Relaxed structures: HfFeGa5

A uniaxial stress strained HfFeGa5 along [100]. Positive strain is tensile. Indices refer to the conventional cell of the ordered crystal (P4/mmm). The atoms and the rest of the lattice relaxed, so that the only stress is the imposed one.

HfFeGa5 (P4/mmm), relaxed in MS-B86bl (VASP):
{"group": "P4/mmm", "cell": {"a": 4.084, "c": 6.6}, "sites": [["Fe", "1b", 0, 0, 0.5], ["Ga", "1c", 0.5, 0.5, 0], ["Ga", "4i", 0, 0.5, 0.3058], ["Hf", "1a", 0, 0, 0]]}

HfFeGa5 (P4/mmm), relaxed in HSE12s (our DFT code):
{"group": "P4/mmm", "cell": {"a": 4.045, "c": 6.741}, "sites": [["Fe", "1b", 0, 0, 0.5], ["Ga", "1c", 0.5, 0.5, 0], ["Ga", "4i", 0, 0.5, 0.3089], ["Hf", "1a", 0, 0, 0]]}

HfFeGa5 (P4/mmm), -1.2% uniaxial strain along [100], relaxed in r2SCAN (our DFT code):
{"group": "Pmmm", "cell": {"a": 4.026, "b": 4.077, "c": 6.655}, "sites": [["Fe", "1c", 0, 0, 0.5], ["Ga", "1f", 0.5, 0.5, 0], ["Ga", "2r", 0, 0.5, 0.3073], ["Ga", "2s", 0.5, 0, 0.3065], ["Hf", "1a", 0, 0, 0]]}

HfFeGa5 (P4/mmm), -1.2% uniaxial strain along [100], relaxed in PBEsol (our DFT code):
{"group": "Pmmm", "cell": {"a": 4.009, "b": 4.06, "c": 6.635}, "sites": [["Fe", "1c", 0, 0, 0.5], ["Ga", "1f", 0.5, 0.5, 0], ["Ga", "2r", 0, 0.5, 0.3064], ["Ga", "2s", 0.5, 0, 0.3055], ["Hf", "1a", 0, 0, 0]]}

HfFeGa5 (P4/mmm), -1.2% uniaxial strain along [100], relaxed in MS-B86bl (VASP):
{"group": "Pmmm", "cell": {"a": 4.035, "b": 4.09, "c": 6.629}, "sites": [["Fe", "1c", 0, 0, 0.5], ["Ga", "1f", 0.5, 0.5, 0], ["Ga", "2r", 0, 0.5, 0.3061], ["Ga", "2s", 0.5, 0, 0.3049], ["Hf", "1a", 0, 0, 0]]}

HfFeGa5 (P4/mmm), -1.2% uniaxial strain along [100], relaxed in HSE06 (our DFT code):
{"group": "Pmmm", "cell": {"a": 4.016, "b": 4.066, "c": 6.725}, "sites": [["Fe", "1c", 0, 0, 0.5], ["Ga", "1f", 0.5, 0.5, 0], ["Ga", "2r", 0, 0.5, 0.3093], ["Ga", "2s", 0.5, 0, 0.3084], ["Hf", "1a", 0, 0, 0]]}

HfFeGa5 (P4/mmm), -2.4% uniaxial strain along [100], relaxed in r2SCAN (our DFT code):
{"group": "Pmmm", "cell": {"a": 3.977, "b": 4.08, "c": 6.688}, "sites": [["Fe", "1c", 0, 0, 0.5], ["Ga", "1f", 0.5, 0.5, 0], ["Ga", "2r", 0, 0.5, 0.3078], ["Ga", "2s", 0.5, 0, 0.306], ["Hf", "1a", 0, 0, 0]]}

HfFeGa5 (P4/mmm), -2.4% uniaxial strain along [100], relaxed in PBEsol (our DFT code):
{"group": "Pmmm", "cell": {"a": 3.96, "b": 4.063, "c": 6.669}, "sites": [["Fe", "1c", 0, 0, 0.5], ["Ga", "1f", 0.5, 0.5, 0], ["Ga", "2r", 0, 0.5, 0.3069], ["Ga", "2s", 0.5, 0, 0.3049], ["Hf", "1a", 0, 0, 0]]}

HfFeGa5 (P4/mmm), -2.4% uniaxial strain along [100], relaxed in MS-B86bl (VASP):
{"group": "Pmmm", "cell": {"a": 3.986, "b": 4.092, "c": 6.677}, "sites": [["Fe", "1c", 0, 0, 0.5], ["Ga", "1f", 0.5, 0.5, 0], ["Ga", "2r", 0, 0.5, 0.3069], ["Ga", "2s", 0.5, 0, 0.3035], ["Hf", "1a", 0, 0, 0]]}

HfFeGa5 (P4/mmm), -2.4% uniaxial strain along [100], relaxed in HSE06 (our DFT code):
{"group": "Pmmm", "cell": {"a": 3.967, "b": 4.069, "c": 6.759}, "sites": [["Fe", "1c", 0, 0, 0.5], ["Ga", "1f", 0.5, 0.5, 0], ["Ga", "2r", 0, 0.5, 0.3098], ["Ga", "2s", 0.5, 0, 0.3079], ["Hf", "1a", 0, 0, 0]]}

HfFeGa5 (P4/mmm), -3.6% uniaxial strain along [100], relaxed in r2SCAN (our DFT code):
{"group": "Pmmm", "cell": {"a": 3.928, "b": 4.085, "c": 6.724}, "sites": [["Fe", "1c", 0, 0, 0.5], ["Ga", "1f", 0.5, 0.5, 0], ["Ga", "2r", 0, 0.5, 0.3084], ["Ga", "2s", 0.5, 0, 0.3052], ["Hf", "1a", 0, 0, 0]]}

HfFeGa5 (P4/mmm), -3.6% uniaxial strain along [100], relaxed in PBEsol (our DFT code):
{"group": "Pmmm", "cell": {"a": 3.912, "b": 4.069, "c": 6.705}, "sites": [["Fe", "1c", 0, 0, 0.5], ["Ga", "1f", 0.5, 0.5, 0], ["Ga", "2r", 0, 0.5, 0.3076], ["Ga", "2s", 0.5, 0, 0.3041], ["Hf", "1a", 0, 0, 0]]}

HfFeGa5 (P4/mmm), -3.6% uniaxial strain along [100], relaxed in MS-B86bl (VASP):
{"group": "Pmmm", "cell": {"a": 3.937, "b": 4.081, "c": 6.752}, "sites": [["Fe", "1c", 0, 0, 0.5], ["Ga", "1f", 0.5, 0.5, 0], ["Ga", "2r", 0, 0.5, 0.3083], ["Ga", "2s", 0.5, 0, 0.3051], ["Hf", "1a", 0, 0, 0]]}

HfFeGa5 (P4/mmm), -3.6% uniaxial strain along [100], relaxed in HSE06 (our DFT code):
{"group": "Pmmm", "cell": {"a": 3.918, "b": 4.075, "c": 6.791}, "sites": [["Fe", "1c", 0, 0, 0.5], ["Ga", "1f", 0.5, 0.5, 0], ["Ga", "2r", 0, 0.5, 0.3103], ["Ga", "2s", 0.5, 0, 0.3072], ["Hf", "1a", 0, 0, 0]]}

HfFeGa5 (P4/mmm), -3.6% uniaxial strain along [100], relaxed in HSE12s (our DFT code):
{"group": "Pmmm", "cell": {"a": 3.9, "b": 4.061, "c": 6.83}, "sites": [["Fe", "1c", 0, 0, 0.5], ["Ga", "1f", 0.5, 0.5, 0], ["Ga", "2r", 0, 0.5, 0.3103], ["Ga", "2s", 0.5, 0, 0.307], ["Hf", "1a", 0, 0, 0]]}

HfFeGa5 (P4/mmm), -3.6% uniaxial strain along [100], other dimensions held, relaxed in r2SCAN (our DFT code):
{"group": "Pmmm", "cell": {"a": 3.928, "b": 4.075, "c": 6.624}, "sites": [["Fe", "1c", 0, 0, 0.5], ["Ga", "1f", 0.5, 0.5, 0], ["Ga", "2r", 0, 0.5, 0.3076], ["Ga", "2s", 0.5, 0, 0.3048], ["Hf", "1a", 0, 0, 0]]}

HfFeGa5 (P4/mmm), -3.6% uniaxial strain along [100], other dimensions held, relaxed in PBEsol (our DFT code):
{"group": "Pmmm", "cell": {"a": 3.912, "b": 4.058, "c": 6.602}, "sites": [["Fe", "1c", 0, 0, 0.5], ["Ga", "1f", 0.5, 0.5, 0], ["Ga", "2r", 0, 0.5, 0.3067], ["Ga", "2s", 0.5, 0, 0.3037], ["Hf", "1a", 0, 0, 0]]}

HfFeGa5 (P4/mmm), -3.6% uniaxial strain along [100], other dimensions held, relaxed in MS-B86bl (VASP):
{"group": "Pmmm", "cell": {"a": 3.937, "b": 4.084, "c": 6.601}, "sites": [["Fe", "1c", 0, 0, 0.5], ["Ga", "1f", 0.5, 0.5, 0], ["Ga", "2r", 0, 0.5, 0.3078], ["Ga", "2s", 0.5, 0, 0.3031], ["Hf", "1a", 0, 0, 0]]}

HfFeGa5 (P4/mmm), -3.6% uniaxial strain along [100], other dimensions held, relaxed in HSE06 (our DFT code):
{"group": "Pmmm", "cell": {"a": 3.918, "b": 4.064, "c": 6.69}, "sites": [["Fe", "1c", 0, 0, 0.5], ["Ga", "1f", 0.5, 0.5, 0], ["Ga", "2r", 0, 0.5, 0.3095], ["Ga", "2s", 0.5, 0, 0.3067], ["Hf", "1a", 0, 0, 0]]}
